Relaxed structures: MgCd2Te3

In MgCd2Te3, every Te atom was replaced by S or Se. Each began in the structure of MgCd2Te3, and the atoms and the lattice relaxed within its symmetry.

MgCd2S3 (I-4m2), relaxed in PBE (VASP):
{"group": "I-4m2", "cell": {"a": 4.145, "c": 17.475}, "sites": [["Cd", "4e", 0, 0, 0.3363], ["Mg", "2a", 0, 0, 0], ["S", "2d", 0, 0.5, 0.75], ["S", "4f", 0, 0.5, 0.0771]]}

MgCd2Se3 (I-4m2), relaxed in PBE (VASP):
{"group": "I-4m2", "cell": {"a": 4.347, "c": 18.291}, "sites": [["Cd", "4e", 0, 0, 0.3358], ["Mg", "2a", 0, 0, 0], ["Se", "2d", 0, 0.5, 0.75], ["Se", "4f", 0, 0.5, 0.0781]]}
